Relaxed structures: TaWS2Se2

In TaWS2Se2, every W atom was replaced by Nb, Mo or Sn. Each began in the structure of TaWS2Se2, and the atoms and the lattice relaxed within its symmetry.

TaNbS2Se2 (P3m1), relaxed in PBE+D3(BJ) (GPAW):
{"group": "P3m1", "cell": {"a": 3.365, "c": 12.271}, "sites": [["Nb", "1c", "2/3", "1/3", 0.736], ["S", "1b", "1/3", "2/3", 0.6137], ["S", "1c", "2/3", "1/3", 0.3869], ["Se", "1b", "1/3", "2/3", 0.8772], ["Se", "1c", "2/3", "1/3", 0.1225], ["Ta", "1b", "1/3", "2/3", 0.2637]]}
